Relaxed structures: ZrRuAl

In ZrRuAl, one Al atom in 9 was replaced by Zn, Cd or Sn. All runs used one cell of 27 atoms, in which the atoms and the lattice relaxed.

ZrRuAl (P31m), relaxed in r2SCAN:
{"group": "P31m", "cell": {"a": 7.301, "c": 3.309}, "sites": [["Al", "3c", 0, 0.7339, 0.5], ["Ru", "1a", 0, 0, 0.0004], ["Ru", "2b", "1/3", "2/3", 0.4998], ["Zr", "3c", 0, 0.3993, 0]]}

ZrRuAl (P31m), relaxed in PBEsol:
{"group": "P31m", "cell": {"a": 7.264, "c": 3.279}, "sites": [["Al", "3c", 0, 0.7321, 0.4999], ["Ru", "1a", 0, 0, 0.0004], ["Ru", "2b", "1/3", "2/3", 0.5], ["Zr", "3c", 0, 0.3979, 0.9999]]}

ZrRuAl (P31m), relaxed in HSE06:
{"group": "P31m", "cell": {"a": 7.282, "c": 3.295}, "sites": [["Al", "3c", 0, 0.7355, 0.5], ["Ru", "1a", 0, 0, 0.0005], ["Ru", "2b", "1/3", "2/3", 0.4996], ["Zr", "3c", 0, 0.4004, 0]]}

ZrRuAl (P31m), relaxed in HSE12:
{"group": "P31m", "cell": {"a": 7.275, "c": 3.292}, "sites": [["Al", "3c", 0, 0.7362, 0.5001], ["Ru", "1a", 0, 0, 0.0005], ["Ru", "2b", "1/3", "2/3", 0.4996], ["Zr", "3c", 0, 0.4009, 0.0001]]}

Zn substituting for Al in ZrRuAl (P31m), 1 in 9, relaxed in r2SCAN:
27
Lattice="3.651 -6.3237 3.3141 3.6294 6.3109 3.3134 -7.2801 0.0123 3.3134" pbc="T T T"
Zr 1.463 -2.534 3.321
Zr -2.891 0.01 3.31
Ru 0.005 -0.008 3.342
Zr 1.437 2.509 3.31
Zn 2.664 -4.615 4.964
Ru -0.029 -4.198 4.978
Ru -3.642 -2.094 4.969
Ru 3.65 -2.074 4.978
Al -0.961 -1.682 5
Al -5.356 0 4.964
Al 1.937 -0.009 5
Al -0.969 1.679 5.007
Ru -3.648 2.103 4.968
Ru 3.634 2.107 4.969
Ru 0.002 4.211 4.968
Al 2.678 4.638 4.964
Zr -2.207 -3.821 6.629
Zr 1.479 -2.561 6.631
Zr -2.925 0.003 6.632
Ru 0.001 -0.001 6.636
Zr 4.413 0.001 6.629
Zr 1.46 2.534 6.632
Zr -2.205 3.82 6.617
Al -0.967 -1.698 8.26
Al 1.954 -0.011 8.26
Al -0.978 1.693 8.252
Ru 0.006 -0.01 9.895

Zn substituting for Al in ZrRuAl (P31m), 1 in 9, relaxed in PBEsol:
27
Lattice="3.6332 -6.2928 3.2798 3.6126 6.2808 3.2796 -7.2456 0.0118 3.2796" pbc="T T T"
Zr 1.453 -2.516 3.288
Zr -2.864 0.014 3.274
Ru 0.004 -0.008 3.305
Zr 1.42 2.487 3.274
Zn 2.645 -4.581 4.914
Ru -0.029 -4.178 4.927
Ru -3.624 -2.084 4.917
Ru 3.633 -2.064 4.927
Al -0.964 -1.686 4.946
Al -5.315 0 4.914
Al 1.942 -0.008 4.946
Ru -3.631 2.093 4.917
Ru 3.617 2.097 4.917
Ru 0.002 4.191 4.917
Al 2.657 4.603 4.914
Al -0.972 1.683 4.953
Zr -2.199 3.809 6.55
Zr -2.206 -3.809 6.563
Zr 1.467 -2.54 6.561
Zr -2.898 0.002 6.564
Ru 0 -0.001 6.568
Zr 4.402 0.006 6.563
Zr 1.447 2.51 6.564
Al -0.97 -1.702 8.178
Al 1.959 -0.011 8.178
Al -0.98 1.697 8.169
Ru 0.005 -0.008 9.796

Zn substituting for Al in ZrRuAl (P31m), 1 in 9, relaxed in HSE06:
27
Lattice="3.6424 -6.3089 3.3013 3.6204 6.2955 3.3002 -7.2623 0.0124 3.3002" pbc="T T T"
Zr 1.457 -2.524 3.303
Zr -2.898 0.003 3.298
Ru 0.01 -0.017 3.328
Zr 1.446 2.511 3.298
Zn 2.665 -4.616 4.94
Al -5.351 0.006 4.943
Ru -3.636 2.098 4.948
Ru 0.001 4.198 4.948
Al 2.67 4.637 4.943
Ru -0.027 -4.185 4.958
Ru -3.634 -2.089 4.951
Ru 3.638 -2.069 4.958
Al -0.955 -1.667 4.984
Al 1.921 -0.007 4.984
Al -0.961 1.664 4.984
Ru 3.626 2.102 4.951
Zr -2.19 -3.807 6.6
Zr 1.477 -2.558 6.609
Zr -2.928 0.004 6.608
Ru 0 0.001 6.609
Zr 4.392 -0.007 6.6
Zr 1.46 2.538 6.608
Zr -2.197 3.806 6.592
Al -0.961 -1.685 8.224
Al 1.94 -0.01 8.224
Al -0.969 1.679 8.226
Ru 0.012 -0.021 9.855

Zn substituting for Al in ZrRuAl (P31m), 1 in 9, relaxed in HSE12:
27
Lattice="3.64 -6.3046 3.2981 3.6155 6.2898 3.2967 -7.2548 0.0138 3.2967" pbc="T T T"
Zr 1.455 -2.521 3.297
Zr -2.897 0.002 3.294
Ru 0.01 -0.017 3.324
Zr 1.446 2.51 3.294
Zn 2.666 -4.618 4.932
Ru -3.63 -2.087 4.946
Al -5.35 0.008 4.935
Ru -3.631 2.097 4.944
Ru 3.622 2.1 4.946
Ru 0 4.193 4.944
Al 2.668 4.638 4.935
Ru -0.023 -4.18 4.953
Ru 3.632 -2.07 4.953
Al -0.951 -1.66 4.983
Al 1.913 -0.007 4.983
Al -0.957 1.657 4.983
Zr -2.185 -3.803 6.592
Zr 1.477 -2.559 6.606
Zr -2.933 0.004 6.603
Ru 0 0 6.604
Zr 4.386 -0.009 6.592
Zr 1.463 2.541 6.603
Zr -2.196 3.803 6.585
Al -0.959 -1.681 8.214
Al 1.935 -0.01 8.214
Al -0.966 1.674 8.217
Ru 0.012 -0.021 9.844

Cd substituting for Al in ZrRuAl (P31m), 1 in 9, relaxed in r2SCAN:
27
Lattice="3.6589 -6.3375 3.3199 3.6699 6.3439 3.3201 -7.3289 -0.0063 3.3201" pbc="T T T"
Zr 1.428 -2.473 3.326
Zr -2.97 -0.044 3.331
Zr 1.523 2.55 3.331
Ru 0.054 -0.093 3.404
Cd 2.68 -4.642 4.984
Ru -0.083 -4.205 4.987
Ru -3.683 -2.114 4.997
Ru 3.683 -2.03 4.987
Al -1.014 -1.691 5.022
Al -5.389 0.007 4.994
Al 1.971 0.033 5.022
Al -0.971 1.682 4.97
Ru -3.66 2.098 4.96
Ru 3.673 2.133 4.997
Ru 0.013 4.219 4.96
Al 2.689 4.67 4.994
Ru -3.597 6.23 6.546
Zr -2.186 -3.852 6.624
Zr -2.933 0.019 6.647
Ru -0.004 0.006 6.643
Zr 4.429 -0.033 6.624
Zr 1.45 2.55 6.647
Zr -2.204 3.817 6.627
Zr 1.436 -2.488 6.651
Al -0.998 -1.709 8.243
Al 1.979 0.01 8.243
Al -0.976 1.69 8.304

Cd substituting for Al in ZrRuAl (P31m), 1 in 9, relaxed in PBEsol:
27
Lattice="3.6401 -6.3048 3.2872 3.6508 6.311 3.2871 -7.2908 -0.0062 3.2871" pbc="T T T"
Zr 1.422 -2.462 3.298
Zr -2.938 -0.038 3.297
Zr 1.502 2.525 3.297
Ru 0.052 -0.089 3.38
Cd 2.664 -4.614 4.939
Ru -0.081 -4.185 4.936
Ru -3.666 -2.1 4.948
Ru 3.665 -2.022 4.936
Al -5.354 0.002 4.944
Al -0.975 1.688 4.921
Ru -3.644 2.088 4.91
Ru 3.652 2.125 4.948
Ru 0.014 4.2 4.91
Al 2.675 4.638 4.944
Al -1.016 -1.697 4.975
Al 1.978 0.031 4.975
Ru -3.583 6.206 6.472
Zr -2.19 -3.845 6.56
Zr 1.428 -2.473 6.582
Zr -2.909 0.02 6.58
Ru -0.005 0.008 6.576
Zr 4.425 -0.026 6.56
Zr 1.437 2.53 6.58
Zr -2.197 3.806 6.559
Al -0.999 -1.715 8.159
Al 1.985 0.008 8.159
Al -0.98 1.697 8.218

Cd substituting for Al in ZrRuAl (P31m), 1 in 9, relaxed in HSE06:
27
Lattice="3.6382 -6.3015 3.3015 3.6887 6.3313 3.3026 -7.3274 -0.0289 3.3026" pbc="T T T"
Zr 1.411 -2.443 3.299
Zr -2.986 -0.055 3.313
Zr 1.541 2.559 3.313
Ru 0.06 -0.105 3.367
Cd 2.666 -4.617 4.946
Al -0.958 1.66 4.946
Ru -3.65 2.078 4.937
Ru 0.026 4.2 4.937
Ru -0.096 -4.191 4.959
Ru -3.684 -2.119 4.969
Ru 3.677 -2.012 4.959
Al -1.016 -1.675 4.986
Al -5.382 0.009 4.97
Al 1.958 0.042 4.986
Ru 3.678 2.131 4.969
Al 2.683 4.666 4.97
Ru -3.565 6.174 6.529
Zr -2.178 -3.827 6.587
Zr 1.428 -2.474 6.621
Zr -2.931 0.006 6.613
Ru 0.003 -0.005 6.607
Zr 4.403 -0.028 6.587
Zr 1.46 2.542 6.613
Zr -2.194 3.801 6.595
Al -1.003 -1.691 8.205
Al 1.967 0.023 8.205
Al -0.962 1.666 8.265

Cd substituting for Al in ZrRuAl (P31m), 1 in 9, relaxed in HSE12:
27
Lattice="3.6309 -6.2889 3.2922 3.7075 6.3346 3.2951 -7.3397 -0.0435 3.2951" pbc="T T T"
Zr 1.393 -2.413 3.283
Zr -2.996 -0.071 3.308
Ru 0.063 -0.109 3.343
Zr 1.559 2.559 3.308
Cd 2.659 -4.606 4.915
Ru -0.098 -4.188 4.943
Ru 3.676 -2.009 4.943
Ru -3.645 2.068 4.928
Ru 0.032 4.191 4.928
Ru -3.695 -2.13 4.956
Al -1.019 -1.671 4.97
Al -5.38 0.021 4.961
Al 1.957 0.047 4.97
Al -0.956 1.655 4.962
Ru 3.692 2.134 4.956
Al 2.671 4.67 4.961
Ru -3.545 6.141 6.531
Zr -2.164 -3.814 6.566
Zr 1.428 -2.474 6.607
Zr -2.932 -0.004 6.599
Ru 0.012 -0.02 6.595
Zr 4.385 -0.033 6.566
Zr 1.47 2.538 6.599
Zr -2.212 3.832 6.581
Al -1.017 -1.687 8.187
Al 1.97 0.037 8.187
Al -0.959 1.661 8.229

Sn substituting for Al in ZrRuAl (P31m), 1 in 9, relaxed in r2SCAN:
27
Lattice="3.6692 -6.3553 3.307 3.6847 6.3641 3.3067 -7.3538 -0.009 3.3067" pbc="T T T"
Zr 1.436 -2.487 3.301
Ru 0.039 -0.068 3.337
Zr -2.954 -0.037 3.316
Zr 1.509 2.539 3.316
Al -0.973 1.685 4.949
Ru -3.675 2.116 4.947
Ru 0.005 4.24 4.947
Sn 2.678 -4.639 4.968
Ru -0.06 -4.229 4.965
Ru -3.689 -2.123 4.969
Ru 3.693 -2.062 4.965
Al -1.007 -1.702 4.963
Al -5.371 -0.001 4.962
Al 1.977 0.021 4.963
Ru 3.683 2.134 4.969
Al 2.687 4.651 4.962
Zr -2.186 -3.822 6.602
Zr 1.425 -2.468 6.627
Zr -2.927 0.003 6.616
Ru 0.007 -0.012 6.609
Zr 4.403 -0.018 6.602
Zr 1.46 2.536 6.616
Zr -2.199 3.808 6.605
Ru -3.628 6.284 6.588
Al -1.001 -1.695 8.264
Al 1.969 0.019 8.264
Al -0.969 1.678 8.27

Sn substituting for Al in ZrRuAl (P31m), 1 in 9, relaxed in PBEsol:
27
Lattice="3.6495 -6.3211 3.2765 3.6659 6.3305 3.2764 -7.3153 -0.0095 3.2764" pbc="T T T"
Zr 1.426 -2.47 3.27
Ru 0.036 -0.063 3.313
Zr -2.929 -0.035 3.286
Zr 1.495 2.519 3.286
Sn 2.66 -4.607 4.922
Ru -0.06 -4.208 4.918
Ru -3.67 -2.111 4.923
Ru 3.674 -2.052 4.918
Al -1.007 -1.705 4.92
Al -5.336 -0.002 4.918
Al 1.98 0.019 4.92
Al -0.976 1.69 4.906
Ru -3.657 2.104 4.901
Ru 3.663 2.123 4.923
Ru 0.006 4.219 4.901
Al 2.67 4.62 4.918
Zr -2.182 -3.813 6.541
Ru 0.005 -0.009 6.548
Zr 4.393 -0.017 6.541
Zr -2.193 3.799 6.545
Ru -3.61 6.253 6.522
Zr 1.417 -2.454 6.567
Zr -2.904 0.004 6.555
Zr 1.448 2.517 6.555
Al -1.001 -1.699 8.184
Al 1.972 0.017 8.184
Al -0.972 1.684 8.193

Sn substituting for Al in ZrRuAl (P31m), 1 in 9, relaxed in HSE06:
27
Lattice="3.6546 -6.33 3.2926 3.681 6.3452 3.2925 -7.3356 -0.0152 3.2925" pbc="T T T"
Zr 1.43 -2.477 3.29
Ru 0.042 -0.072 3.317
Zr -2.953 -0.035 3.3
Zr 1.507 2.54 3.3
Sn 2.67 -4.625 4.945
Ru -0.061 -4.214 4.943
Ru -3.682 -2.12 4.947
Ru 3.68 -2.054 4.943
Al -1.003 -1.684 4.938
Al -5.366 -0.003 4.939
Al 1.96 0.027 4.938
Al -0.961 1.664 4.919
Ru -3.665 2.106 4.927
Ru 3.677 2.129 4.947
Ru 0.009 4.227 4.927
Al 2.686 4.646 4.939
Zr -2.178 -3.802 6.575
Zr 1.42 -2.459 6.596
Zr -2.929 -0.004 6.588
Ru 0.009 -0.016 6.581
Zr 4.382 -0.014 6.575
Zr 1.468 2.534 6.588
Zr -2.182 3.779 6.576
Ru -3.611 6.255 6.564
Al -0.995 -1.678 8.232
Al 1.951 0.023 8.232
Al -0.957 1.658 8.243

Sn substituting for Al in ZrRuAl (P31m), 1 in 9, relaxed in HSE12:
27
Lattice="3.6501 -6.3221 3.2887 3.6794 6.339 3.2886 -7.3295 -0.0169 3.2886" pbc="T T T"
Zr 1.428 -2.473 3.29
Ru 0.043 -0.074 3.312
Zr -2.953 -0.033 3.296
Zr 1.505 2.541 3.296
Sn 2.669 -4.623 4.939
Ru -0.06 -4.209 4.937
Ru -3.68 -2.119 4.942
Ru 3.675 -2.053 4.937
Al -1.003 -1.677 4.933
Al -5.366 -0.004 4.932
Al 1.954 0.03 4.933
Al -0.957 1.657 4.909
Ru -3.663 2.103 4.921
Ru 3.675 2.128 4.942
Ru 0.01 4.223 4.921
Al 2.686 4.645 4.932
Zr -2.177 -3.797 6.567
Zr 1.417 -2.455 6.585
Zr -2.93 -0.007 6.581
Ru 0.009 -0.015 6.572
Zr 4.377 -0.013 6.567
Zr 1.471 2.534 6.581
Zr -2.175 3.767 6.567
Ru -3.605 6.245 6.556
Al -0.992 -1.672 8.223
Al 1.944 0.023 8.223
Al -0.953 1.65 8.237
